Crystal record: Sc6As2PS3 (C2/m)

This crystal was modelled from Sc2AsS (R-3m) by replacing 33.3% of the As by P in an ordered pattern.

r2SCAN: meta-GGA DFT (our DFT code), gave the structure
HSE06: hybrid DFT (our DFT code), relaxed for itself
PBEsol: plane-wave DFT (our DFT code), relaxed for itself

Computing times, on virtual CPUs of a shared AMD EPYC server
Method | k-points | One run
r2SCAN (our DFT code) | 5×6×6 | 75 s on 1 CPU
r2SCAN (VASP) | 5×6×6 | not given
PBEsol (our DFT code) | 5×6×6 | 65 s on 1 CPU
TPSS (VASP) | 5×6×6 | not given
r2SCAN-L (VASP) | 5×6×6 | not given
HSE06 (our DFT code) | 5×6×6 | 58 s on 8 CPUs
One run is the wall time to compute the 12-atom cell from scratch, at fixed geometry with those k-points, plus any analysis of its bands, orbitals and charges, which differs between methods.

The formation energy's elemental references include orthorhombic P and the S8 molecule. HSE06 tends to make a metal's bands too wide and its moments too large, so a GGA is often nearer to measurement. The density of states is a broadened average over interpolated bands, and can be 20% or more from the value at the Fermi level itself.

Property | Method and value
Formation energy (eV/atom) | r2SCAN gives −1.932, HSE06 gives −1.872, PBEsol gives −1.771
Volume per atom (Å³) | r2SCAN gives 18.87, HSE06 gives 18.68, PBEsol gives 18.17
Bulk modulus (GPa) | PBEsol gives 100
Density of states within 0.4 eV of E_F (states/eV per atom) | r2SCAN gives 0.39, HSE06 gives 0.32, PBEsol gives 0.38
Shear modulus (GPa) | PBEsol gives 64

It has no band gap in r2SCAN, and the states at the Fermi level are mainly Sc d. It has none in HSE06 either.

At 0 K, r2SCAN finds no imaginary vibration at the zone centre.

The crystal is monoclinic (C2/m). Its primitive cell in extended XYZ format, in Å:
12
Lattice="-1.8829 -1.0871 -6.1451 -5.6485 3.2611 -0.0001 5.6485 3.2611 0.0001" pbc="T T T"
S -1.889 1.098 -3.073
S 0.006 4.338 -3.072
S 1.883 1.087 -3.072
Sc 3.81 2.2 -1.514
Sc 0.001 2.124 -1.521
Sc -3.809 2.2 -1.522
Sc -1.884 3.311 -4.624
Sc -0.045 -0.026 -4.631
Sc 1.926 3.235 -4.624
P 0 0 0
As 1.883 3.261 0
As -1.883 3.261 0